Relaxed structures: Hf3S4Se2

One point defect at a time was put into Hf3S4Se2: Se-on-S antisite (site 1 of 2); Hf vacancy (next to 6 S); Cu interstitial. The perfect cell has 36 atoms. Its lattice was held, and the atoms relaxed.

A neutral Se-on-S antisite (site 1 of 2) in Hf3S4Se2 (P-3m1), 36-atom cell, relaxed in PBE+D3(BJ) (GPAW):
{"group": "P3m1", "cell": {"a": 7.29, "c": 17.615}, "sites": [["Hf", "1b", "1/3", "2/3", 0.0017], ["Hf", "1b", "1/3", "2/3", 0.3369], ["Hf", "1b", "1/3", "2/3", 0.662], ["Hf", "3d", 0.3333, 0.1667, 0.337], ["Hf", "3d", 0.3334, 0.1667, 0.0008], ["Hf", "3d", 0.3356, 0.1678, 0.6607], ["S", "1a", 0, 0, 0.4186], ["S", "1c", "2/3", "1/3", 0.2552], ["S", "1c", "2/3", "1/3", 0.5789], ["S", "3d", 0.0001, 0.5001, 0.4186], ["S", "3d", 0.1664, 0.3329, 0.5799], ["S", "3d", 0.1666, 0.3333, 0.2551], ["S", "3d", 0.5001, 0.0002, 0.7432], ["Se", "1a", 0, 0, 0.0925], ["Se", "1a", 0, 0, 0.7531], ["Se", "1c", "2/3", "1/3", 0.9087], ["Se", "3d", 0.1673, 0.3346, 0.9093], ["Se", "3d", 0.5004, 0.0008, 0.0929]]}

A neutral Hf vacancy (next to 6 S) in Hf3S4Se2 (P-3m1), 36-atom cell, spin-polarized, relaxed in PBE+D3(BJ) (GPAW):
{"group": "P3m1", "cell": {"a": 7.29, "c": 17.615}, "sites": [["Hf", "1a", 0, 0, 0.3393], ["Hf", "1a", 0, 0, 0.9966], ["Hf", "3d", 0.0001, 0.5, 0.3394], ["Hf", "3d", 0.5, 0.0001, 0.9963], ["Hf", "3d", 0.5002, 0.0003, 0.664], ["S", "1b", "1/3", "2/3", 0.2568], ["S", "1b", "1/3", "2/3", 0.581], ["S", "1c", "2/3", "1/3", 0.4212], ["S", "1c", "2/3", "1/3", 0.7482], ["S", "3d", 0.1666, 0.3331, 0.4207], ["S", "3d", 0.1698, 0.3396, 0.7441], ["S", "3d", 0.3337, 0.1668, 0.2568], ["S", "3d", 0.3362, 0.1681, 0.5862], ["Se", "1b", "1/3", "2/3", 0.9033], ["Se", "1c", "2/3", "1/3", 0.0886], ["Se", "3d", 0.1669, 0.3339, 0.0888], ["Se", "3d", 0.3329, 0.1664, 0.9044]]}

A neutral Cu interstitial in Hf3S4Se2 (P-3m1), 36-atom cell, relaxed in PBE+D3(BJ) (GPAW):
{"group": "P3m1", "cell": {"a": 7.29, "c": 17.615}, "sites": [["Cu", "1a", 0, 0, 0.8252], ["Hf", "1a", 0, 0, 0.0009], ["Hf", "1a", 0, 0, 0.3373], ["Hf", "1a", 0, 0, 0.6567], ["Hf", "3d", 0, 0.5, 0.3371], ["Hf", "3d", 0.0039, 0.502, 0.0015], ["Hf", "3d", 0.5012, 0.0025, 0.6631], ["S", "1b", "1/3", "2/3", 0.2551], ["S", "1b", "1/3", "2/3", 0.5826], ["S", "1c", "2/3", "1/3", 0.4188], ["S", "1c", "2/3", "1/3", 0.7462], ["S", "3d", 0.1647, 0.3294, 0.7451], ["S", "3d", 0.1668, 0.3336, 0.4189], ["S", "3d", 0.3332, 0.1666, 0.2552], ["S", "3d", 0.337, 0.1685, 0.5796], ["Se", "1b", "1/3", "2/3", 0.9078], ["Se", "1c", "2/3", "1/3", 0.0916], ["Se", "3d", 0.1659, 0.3317, 0.093], ["Se", "3d", 0.3385, 0.1692, 0.9079]]}
